Cubic InFeO3 from first principles

InFeO3 was built from LaAlO3 (Pm-3m) by replacing Al by Fe, then replacing La by In.

Method
Quantum ESPRESSO relaxed the cell in PBE, with GBRV 1.5 ultrasoft PBE pseudopotentials, cutoffs of 50 Ry for the orbitals and 400 Ry for the density, and Gaussian smearing of 0.1 eV. That geometry also served for the hybrid HSEsol (VASP). A copy was also relaxed with PBE+U (GPAW; U = 4.0 eV on Fe 3d) and the machine-learned potential SevenNet-0.

Computing times, on virtual CPUs of a shared server
Method | k-points | One run
PBE (Quantum ESPRESSO) | 9×9×9 | 1.9 min on 1 CPU
PBE+U (GPAW) | 9×9×9 | not given
r2SCAN (VASP) | 9×9×9 | not given
HSEsol (VASP) | 5×5×5 | not given
SevenNet-0 | n/a | under 1 s on 1 CPU
One run is the wall time to compute the 5-atom cell from scratch, at fixed geometry with those k-points, plus any analysis of its bands, orbitals and charges, which differs between methods.

A machine-learned potential finds that this structure, once disturbed, distorts and gains at least 535 meV per atom. The density of states is a broadened average over interpolated bands, and can be 20% or more from the value at the Fermi level itself. Bulk InFeO3 was computed with parallel spins. At its relaxed geometry under PBE, the lower of two antiparallel starts ends about 155 meV per magnetic atom higher, and no other order was tried.

Properties
Property | Method and value
Formation energy (eV/atom) | PBE gives −1.004
Spin moment per atom (μB) | PBE gives 0.59, HSEsol gives 0.90, PBE+U gives 0.88
Volume per atom (Å³) | PBE gives 10.91, SevenNet-0 gives 11.39
Bulk modulus (GPa) | SevenNet-0 gives 124
Density of states at E_F (states/eV per atom) | PBE gives 0.46, PBE+U gives 0.25
Shear modulus (GPa) | SevenNet-0 gives 38

It has no band gap in PBE.

Stability
At 0 K, PBE in the program VASP finds it unstable, with imaginary vibration at the zone centre (down to 105i cm⁻¹).

Structure
The crystal is cubic (Pm-3m). Its primitive cell in fractional coordinates:
a, b, c = 3.793, 3.793, 3.793 Å; α, β, γ = 90°, 90°, 90°
O 0 0.5 0
O 0 0 0.5
O 0.5 0 0
Fe 0 0 0
In 0.5 0.5 0.5